Relaxed structures: Pt4S3Se5

In a sheet of Pt4S3Se5, one Pt atom in 12 (site 3 of 4) was replaced by In, Sn or Sb. All runs used one cell of 36 atoms, in which the atoms and the in-plane lattice relaxed.

A sheet of Pt4S3Se5, relaxed in r2SCAN:
36
Lattice="10.9186 0 0 0 12.6071 0 0 0 15.7222" pbc="T T F"
Se 0 8.416 6.454
Se 3.64 8.416 6.454
Se 7.279 8.416 6.454
S 1.82 5.197 6.624
S 5.459 5.197 6.624
S 9.099 5.197 6.624
S 0 2.097 6.678
S 3.64 2.097 6.678
S 7.279 2.097 6.678
S 1.82 11.604 6.658
S 5.459 11.604 6.658
S 9.099 11.604 6.658
Pt 0 6.27 7.801
Pt 3.64 6.27 7.801
Pt 7.279 6.27 7.801
Pt 1.82 9.49 7.816
Pt 5.459 9.49 7.816
Pt 9.099 9.49 7.816
Pt 0 0.012 7.888
Pt 3.64 0.012 7.888
Pt 7.279 0.012 7.888
Pt 1.82 3.141 7.883
Pt 5.459 3.141 7.883
Pt 9.099 3.141 7.883
Se 1.82 7.36 9.101
Se 5.459 7.36 9.101
Se 9.099 7.36 9.101
Se 1.82 1.049 9.233
Se 5.459 1.049 9.233
Se 9.099 1.049 9.233
Se 0 4.207 9.205
Se 3.64 4.207 9.205
Se 7.279 4.207 9.205
Se 0 10.499 9.196
Se 3.64 10.499 9.196
Se 7.279 10.499 9.196

A sheet of Pt4S3Se5, relaxed in PBEsol:
36
Lattice="10.9074 0 0 0 12.5956 0 0 0 15.7222" pbc="T T F"
Se 0 8.407 6.473
Se 3.636 8.407 6.473
Se 7.272 8.407 6.473
S 1.818 5.192 6.647
S 5.454 5.192 6.647
S 9.089 5.192 6.647
S 0 2.095 6.704
S 3.636 2.095 6.704
S 7.272 2.095 6.704
S 1.818 11.594 6.683
S 5.454 11.594 6.683
S 9.089 11.594 6.683
Pt 0 6.263 7.797
Pt 3.636 6.263 7.797
Pt 7.272 6.263 7.797
Pt 1.818 9.483 7.813
Pt 5.454 9.483 7.813
Pt 9.089 9.483 7.813
Pt 0 0.012 7.887
Pt 3.636 0.012 7.887
Pt 7.272 0.012 7.887
Pt 1.818 3.137 7.881
Pt 5.454 3.137 7.881
Pt 9.089 3.137 7.881
Se 1.818 7.354 9.077
Se 5.454 7.354 9.077
Se 9.089 7.354 9.077
Se 1.818 1.047 9.214
Se 5.454 1.047 9.214
Se 9.089 1.047 9.214
Se 0 4.203 9.185
Se 3.636 4.203 9.185
Se 7.272 4.203 9.185
Se 0 10.488 9.175
Se 3.636 10.488 9.175
Se 7.272 10.488 9.175

In substituting for Pt (site 3 of 4) in a sheet of Pt4S3Se5, 1 in 12, relaxed in r2SCAN:
36
Lattice="10.8778 0 0 0 12.6615 0 0 0 15.7222" pbc="T T F"
Se 3.82 8.309 6.303
Se 10.684 8.309 6.303
Se 7.252 8.436 6.441
S 1.813 5.201 6.619
S 5.451 5.193 6.626
S 9.053 5.193 6.626
S 1.813 11.868 6.566
S 3.633 2.118 6.696
S 7.252 2.09 6.707
S 10.871 2.118 6.696
S 5.441 11.655 6.672
S 9.063 11.655 6.672
In 1.813 9.546 7.631
Pt 3.636 6.279 7.787
Pt 7.252 6.292 7.797
Pt 10.867 6.279 7.787
Pt 5.443 9.526 7.81
Pt 9.061 9.526 7.81
Pt 3.636 0.035 7.909
Pt 7.252 0.007 7.919
Pt 10.868 0.035 7.909
Pt 1.813 3.163 7.899
Pt 5.442 3.153 7.907
Pt 9.062 3.153 7.907
Se 5.437 7.396 9.095
Se 9.067 7.396 9.095
Se 3.627 4.235 9.223
Se 7.252 4.242 9.228
Se 10.877 4.235 9.223
Se 1.813 7.268 9.16
Se 7.252 10.543 9.215
Se 1.813 1.074 9.254
Se 5.445 1.062 9.269
Se 9.059 1.062 9.269
Se 3.756 10.632 9.293
Se 10.748 10.632 9.293

In substituting for Pt (site 3 of 4) in a sheet of Pt4S3Se5, 1 in 12, relaxed in PBEsol:
36
Lattice="10.8658 0 0 0 12.6355 0 0 0 15.7222" pbc="T T F"
Se 3.831 8.286 6.315
Se 10.657 8.286 6.315
Se 7.244 8.416 6.461
S 1.811 5.194 6.644
S 1.811 11.865 6.571
S 3.628 2.115 6.722
S 7.244 2.088 6.738
S 10.86 2.115 6.722
S 5.444 5.184 6.655
S 9.044 5.184 6.655
S 5.436 11.632 6.694
S 9.051 11.632 6.694
In 1.811 9.529 7.595
Pt 3.632 6.268 7.788
Pt 7.244 6.277 7.8
Pt 10.856 6.268 7.788
Pt 5.438 9.508 7.808
Pt 9.05 9.508 7.808
Pt 3.63 0.033 7.902
Pt 7.244 0.005 7.918
Pt 10.857 0.033 7.902
Pt 5.434 3.146 7.911
Pt 9.053 3.146 7.911
Pt 1.811 3.158 7.9
Se 1.811 7.255 9.137
Se 5.431 7.382 9.077
Se 9.056 7.382 9.077
Se 1.811 1.069 9.233
Se 0.002 4.23 9.21
Se 3.62 4.23 9.21
Se 7.244 4.23 9.216
Se 7.244 10.519 9.199
Se 5.435 1.051 9.253
Se 9.052 1.051 9.253
Se 3.747 10.606 9.264
Se 10.741 10.606 9.264

Sn substituting for Pt (site 3 of 4) in a sheet of Pt4S3Se5, 1 in 12, relaxed in r2SCAN:
36
Lattice="10.9397 0 0 0 12.6316 0 0 0 15.7222" pbc="T T F"
Se 3.781 8.343 6.355
Se 10.805 8.343 6.355
Se 7.293 8.432 6.453
S 1.823 5.201 6.629
S 5.472 5.201 6.624
S 9.114 5.201 6.624
S 1.823 11.788 6.576
S 3.65 2.111 6.685
S 7.293 2.099 6.686
S 10.936 2.111 6.685
S 5.476 11.633 6.664
S 9.11 11.633 6.664
Sn 1.823 9.512 7.748
Pt 3.653 6.27 7.804
Pt 7.293 6.278 7.799
Pt 10.933 6.27 7.804
Pt 5.482 9.506 7.813
Pt 9.105 9.506 7.813
Pt 3.654 0.027 7.892
Pt 7.293 0.014 7.898
Pt 10.932 0.027 7.892
Pt 5.471 3.147 7.89
Pt 9.115 3.147 7.89
Pt 1.823 3.15 7.89
Se 5.475 7.372 9.097
Se 9.111 7.372 9.097
Se 1.823 1.059 9.238
Se 5.47 1.053 9.24
Se 9.116 1.053 9.24
Se 3.651 4.215 9.209
Se 7.293 4.217 9.209
Se 10.935 4.215 9.209
Se 1.823 7.238 9.195
Se 7.293 10.513 9.194
Se 3.755 10.582 9.275
Se 10.831 10.582 9.275

Sn substituting for Pt (site 3 of 4) in a sheet of Pt4S3Se5, 1 in 12, relaxed in PBEsol:
36
Lattice="10.9189 0 0 0 12.6107 0 0 0 15.7222" pbc="T T F"
Se 3.788 8.322 6.364
Se 10.771 8.322 6.364
Se 7.279 8.415 6.469
S 1.82 5.192 6.65
S 5.461 5.192 6.646
S 9.097 5.192 6.646
S 1.82 11.784 6.592
S 3.642 2.107 6.709
S 7.279 2.096 6.712
S 10.917 2.107 6.709
S 5.466 11.615 6.687
S 9.093 11.615 6.687
Sn 1.82 9.496 7.742
Pt 3.646 6.26 7.799
Pt 7.279 6.266 7.795
Pt 10.913 6.26 7.799
Pt 5.47 9.492 7.81
Pt 9.088 9.492 7.81
Pt 3.646 0.026 7.891
Pt 7.279 0.014 7.899
Pt 10.913 0.026 7.891
Pt 1.82 3.145 7.889
Pt 5.46 3.141 7.89
Pt 9.099 3.141 7.89
Se 5.464 7.36 9.075
Se 9.094 7.36 9.075
Se 5.458 1.05 9.224
Se 9.1 1.05 9.224
Se 1.82 1.057 9.221
Se 3.642 4.211 9.191
Se 7.279 4.21 9.191
Se 10.916 4.211 9.191
Se 1.82 7.218 9.178
Se 7.279 10.496 9.177
Se 3.757 10.569 9.261
Se 10.802 10.569 9.261

Sb substituting for Pt (site 3 of 4) in a sheet of Pt4S3Se5, 1 in 12, relaxed in r2SCAN:
36
Lattice="10.9249 0 0 0 12.6276 0 0 0 15.7222" pbc="T T F"
Se 3.8 8.326 6.322
Se 10.766 8.326 6.322
Se 7.283 8.429 6.449
S 1.821 5.2 6.62
S 5.462 5.199 6.621
S 9.105 5.199 6.621
S 1.821 11.806 6.552
S 3.644 2.108 6.684
S 7.283 2.097 6.687
S 10.922 2.108 6.684
S 5.468 11.632 6.66
S 9.098 11.632 6.66
Pt 3.651 6.265 7.801
Pt 7.283 6.279 7.796
Pt 10.916 6.265 7.801
Sb 1.821 9.503 7.754
Pt 5.478 9.503 7.812
Pt 9.089 9.503 7.812
Pt 3.649 0.032 7.891
Pt 7.283 0.014 7.902
Pt 10.917 0.032 7.891
Pt 1.821 3.148 7.89
Pt 5.463 3.147 7.891
Pt 9.103 3.147 7.891
Se 5.466 7.368 9.102
Se 9.1 7.368 9.102
Se 1.821 1.057 9.246
Se 5.46 1.053 9.244
Se 9.107 1.053 9.244
Se 3.643 4.218 9.21
Se 7.283 4.221 9.209
Se 10.924 4.218 9.21
Se 1.821 7.214 9.226
Se 7.283 10.511 9.197
Se 3.762 10.588 9.302
Se 10.804 10.588 9.302

Sb substituting for Pt (site 3 of 4) in a sheet of Pt4S3Se5, 1 in 12, relaxed in PBEsol:
36
Lattice="10.8992 0 0 0 12.6018 0 0 0 15.7222" pbc="T T F"
Se 3.805 8.302 6.33
Se 10.727 8.302 6.33
Se 7.266 8.408 6.463
S 1.817 5.19 6.641
S 5.449 5.188 6.643
S 9.084 5.188 6.643
S 1.817 11.796 6.565
S 3.634 2.104 6.707
S 7.266 2.093 6.715
S 10.898 2.104 6.707
S 5.456 11.609 6.683
S 9.076 11.609 6.683
Sb 1.817 9.482 7.745
Pt 3.641 6.254 7.796
Pt 7.266 6.265 7.792
Pt 10.891 6.254 7.796
Pt 5.463 9.485 7.808
Pt 9.069 9.485 7.808
Pt 3.639 0.029 7.889
Pt 7.266 0.013 7.904
Pt 10.893 0.029 7.889
Pt 1.817 3.142 7.889
Pt 5.449 3.14 7.893
Pt 9.083 3.14 7.893
Se 5.453 7.355 9.081
Se 9.079 7.355 9.081
Se 5.445 1.048 9.23
Se 9.088 1.048 9.23
Se 1.817 1.054 9.229
Se 0.002 4.213 9.194
Se 3.632 4.213 9.194
Se 7.266 4.213 9.193
Se 1.817 7.195 9.209
Se 7.266 10.489 9.182
Se 3.76 10.568 9.287
Se 10.773 10.568 9.287
